Relaxed structures: Sb3Se2

Biaxial strain was applied to Sb3Se2 in the (0001) plane. Positive strain is tensile. The atoms and the rest of the lattice relaxed, so that the only stress is the imposed one.

Sb3Se2 (R-3m), relaxed in PBEsol+SOC (VASP):
{"group": "R-3m", "cell": {"a": 4.046, "c": 28.472}, "sites": [["Sb", "3a", 0, 0, 0], ["Sb", "6c", 0, 0, 0.1965], ["Se", "6c", 0, 0, 0.3919]]}

Sb3Se2 (R-3m), relaxed in GAM (VASP):
{"group": "R-3m", "cell": {"a": 4.196, "c": 31.386}, "sites": [["Sb", "3a", 0, 0, 0], ["Sb", "6c", 0, 0, 0.1918], ["Se", "6c", 0, 0, 0.3849]]}

Sb3Se2 (R-3m), relaxed in r2SCAN+SOC (our DFT code):
{"group": "R-3m", "cell": {"a": 4.101, "c": 29.33}, "sites": [["Sb", "3a", 0, 0, 0], ["Sb", "6c", 0, 0, 0.1942], ["Se", "6c", 0, 0, 0.3891]]}

Sb3Se2 (R-3m), relaxed in LDA (CP2K):
{"group": "R-3m", "cell": {"a": 4.073, "c": 27.75}, "sites": [["Sb", "3a", 0, 0, 0], ["Sb", "6c", 0, 0, 0.1959], ["Se", "6c", 0, 0, 0.3922]]}

Sb3Se2 (R-3m), -1.2% biaxial strain in the (0001) plane, relaxed in r2SCAN (our DFT code):
{"group": "R-3m", "cell": {"a": 4.053, "c": 29.783}, "sites": [["Sb", "3a", 0, 0, 0], ["Sb", "6c", 0, 0, 0.1941], ["Se", "6c", 0, 0, 0.3889]]}

Sb3Se2 (R-3m), -1.2% biaxial strain in the (0001) plane, relaxed in PBEsol (our DFT code):
{"group": "R-3m", "cell": {"a": 4.01, "c": 28.71}, "sites": [["Sb", "3a", 0, 0, 0], ["Sb", "6c", 0, 0, 0.1961], ["Se", "6c", 0, 0, 0.3919]]}

Sb3Se2 (R-3m), -1.2% biaxial strain in the (0001) plane, relaxed in GAM (VASP):
{"group": "R-3m", "cell": {"a": 4.146, "c": 32.183}, "sites": [["Sb", "3a", 0, 0, 0], ["Sb", "6c", 0, 0, 0.1915], ["Se", "6c", 0, 0, 0.384]]}

Sb3Se2 (R-3m), -1.2% biaxial strain in the (0001) plane, relaxed in r2SCAN+SOC (our DFT code):
{"group": "R-3m", "cell": {"a": 4.052, "c": 29.82}, "sites": [["Sb", "3a", 0, 0, 0], ["Sb", "6c", 0, 0, 0.1942], ["Se", "6c", 0, 0, 0.3889]]}

Sb3Se2 (R-3m), -1.2% biaxial strain in the (0001) plane, relaxed in HSE06 (our DFT code):
{"group": "R-3m", "cell": {"a": 4.034, "c": 29.358}, "sites": [["Sb", "3a", 0, 0, 0], ["Sb", "6c", 0, 0, 0.1945], ["Se", "6c", 0, 0, 0.3897]]}

Sb3Se2 (R-3m), -1.2% biaxial strain in the (0001) plane, relaxed in LDA (CP2K):
{"group": "R-3m", "cell": {"a": 4.023, "c": 28.267}, "sites": [["Sb", "3a", 0, 0, 0], ["Sb", "6c", 0, 0, 0.1958], ["Se", "6c", 0, 0, 0.392]]}

Sb3Se2 (R-3m), -2.4% biaxial strain in the (0001) plane, relaxed in r2SCAN (our DFT code):
{"group": "R-3m", "cell": {"a": 4.003, "c": 30.287}, "sites": [["Sb", "3a", 0, 0, 0], ["Sb", "6c", 0, 0, 0.194], ["Se", "6c", 0, 0, 0.3885]]}

Sb3Se2 (R-3m), -2.4% biaxial strain in the (0001) plane, relaxed in PBEsol (our DFT code):
{"group": "R-3m", "cell": {"a": 3.961, "c": 29.124}, "sites": [["Sb", "3a", 0, 0, 0], ["Sb", "6c", 0, 0, 0.1963], ["Se", "6c", 0, 0, 0.3918]]}

Sb3Se2 (R-3m), -2.4% biaxial strain in the (0001) plane, relaxed in GAM (VASP):
{"group": "R-3m", "cell": {"a": 4.096, "c": 33.093}, "sites": [["Sb", "3a", 0, 0, 0], ["Sb", "6c", 0, 0, 0.1911], ["Se", "6c", 0, 0, 0.383]]}

Sb3Se2 (R-3m), -2.4% biaxial strain in the (0001) plane, relaxed in r2SCAN+SOC (our DFT code):
{"group": "R-3m", "cell": {"a": 4.003, "c": 30.339}, "sites": [["Sb", "3a", 0, 0, 0], ["Sb", "6c", 0, 0, 0.1942], ["Se", "6c", 0, 0, 0.3885]]}

Sb3Se2 (R-3m), -2.4% biaxial strain in the (0001) plane, relaxed in HSE06 (our DFT code):
{"group": "R-3m", "cell": {"a": 3.985, "c": 29.802}, "sites": [["Sb", "3a", 0, 0, 0], ["Sb", "6c", 0, 0, 0.1945], ["Se", "6c", 0, 0, 0.3895]]}

Sb3Se2 (R-3m), -2.4% biaxial strain in the (0001) plane, relaxed in LDA (CP2K):
{"group": "R-3m", "cell": {"a": 3.974, "c": 28.664}, "sites": [["Sb", "3a", 0, 0, 0], ["Sb", "6c", 0, 0, 0.1958], ["Se", "6c", 0, 0, 0.392]]}

Sb3Se2 (R-3m), -3.6% biaxial strain in the (0001) plane, relaxed in r2SCAN (our DFT code) (doubtful):
{"group": "R-3m", "cell": {"a": 3.954, "c": 30.934}, "sites": [["Sb", "3a", 0, 0, 0], ["Sb", "6c", 0, 0, 0.194], ["Se", "6c", 0, 0, 0.3878]]}

Sb3Se2 (R-3m), -3.6% biaxial strain in the (0001) plane, relaxed in PBEsol (our DFT code):
{"group": "R-3m", "cell": {"a": 3.913, "c": 29.539}, "sites": [["Sb", "3a", 0, 0, 0], ["Sb", "6c", 0, 0, 0.1968], ["Se", "6c", 0, 0, 0.3917]]}

Sb3Se2 (R-3m), -3.6% biaxial strain in the (0001) plane, relaxed in PBEsol+SOC (VASP):
{"group": "R-3m", "cell": {"a": 3.9, "c": 29.627}, "sites": [["Sb", "3a", 0, 0, 0], ["Sb", "6c", 0, 0, 0.1972], ["Se", "6c", 0, 0, 0.3919]]}

Sb3Se2 (R-3m), -3.6% biaxial strain in the (0001) plane, relaxed in GAM (VASP) (doubtful: it relaxed to a cell whose proportions differ from the given one's by over 8%):
{"group": "R-3m", "cell": {"a": 4.045, "c": 34.469}, "sites": [["Sb", "3a", 0, 0, 0], ["Sb", "6c", 0, 0, 0.1906], ["Se", "6c", 0, 0, 0.3812]]}

Sb3Se2 (R-3m), -3.6% biaxial strain in the (0001) plane, relaxed in r2SCAN+SOC (our DFT code):
{"group": "R-3m", "cell": {"a": 3.953, "c": 30.889}, "sites": [["Sb", "3a", 0, 0, 0], ["Sb", "6c", 0, 0, 0.194], ["Se", "6c", 0, 0, 0.388]]}

Sb3Se2 (R-3m), -3.6% biaxial strain in the (0001) plane, relaxed in HSE06 (our DFT code):
{"group": "R-3m", "cell": {"a": 3.936, "c": 30.259}, "sites": [["Sb", "3a", 0, 0, 0], ["Sb", "6c", 0, 0, 0.1946], ["Se", "6c", 0, 0, 0.3892]]}

Sb3Se2 (R-3m), -3.6% biaxial strain in the (0001) plane, relaxed in LDA (CP2K):
{"group": "R-3m", "cell": {"a": 3.925, "c": 29.066}, "sites": [["Sb", "3a", 0, 0, 0], ["Sb", "6c", 0, 0, 0.196], ["Se", "6c", 0, 0, 0.3918]]}

Sb3Se2 (R-3m), -3.6% biaxial strain in the (0001) plane, other dimensions held, relaxed in r2SCAN (our DFT code):
{"group": "R-3m", "cell": {"a": 3.954, "c": 29.332}, "sites": [["Sb", "3a", 0, 0, 0], ["Sb", "6c", 0, 0, 0.1952], ["Se", "6c", 0, 0, 0.3907]]}

Sb3Se2 (R-3m), -3.6% biaxial strain in the (0001) plane, other dimensions held, relaxed in PBEsol (our DFT code):
{"group": "R-3m", "cell": {"a": 3.913, "c": 28.303}, "sites": [["Sb", "3a", 0, 0, 0], ["Sb", "6c", 0, 0, 0.1974], ["Se", "6c", 0, 0, 0.3933]]}

Sb3Se2 (R-3m), -3.6% biaxial strain in the (0001) plane, other dimensions held, relaxed in GAM (VASP):
{"group": "R-3m", "cell": {"a": 4.045, "c": 31.387}, "sites": [["Sb", "3a", 0, 0, 0], ["Sb", "6c", 0, 0, 0.1927], ["Se", "6c", 0, 0, 0.3864]]}

Sb3Se2 (R-3m), -3.6% biaxial strain in the (0001) plane, other dimensions held, relaxed in r2SCAN+SOC (our DFT code):
{"group": "R-3m", "cell": {"a": 3.953, "c": 29.332}, "sites": [["Sb", "3a", 0, 0, 0], ["Sb", "6c", 0, 0, 0.1954], ["Se", "6c", 0, 0, 0.3907]]}

Sb3Se2 (R-3m), -3.6% biaxial strain in the (0001) plane, other dimensions held, relaxed in HSE06 (our DFT code):
{"group": "R-3m", "cell": {"a": 3.936, "c": 28.924}, "sites": [["Sb", "3a", 0, 0, 0], ["Sb", "6c", 0, 0, 0.1957], ["Se", "6c", 0, 0, 0.3915]]}

Sb3Se2 (R-3m), -3.6% biaxial strain in the (0001) plane, other dimensions held, relaxed in LDA (CP2K):
{"group": "R-3m", "cell": {"a": 3.925, "c": 27.778}, "sites": [["Sb", "3a", 0, 0, 0], ["Sb", "6c", 0, 0, 0.1969], ["Se", "6c", 0, 0, 0.3935]]}
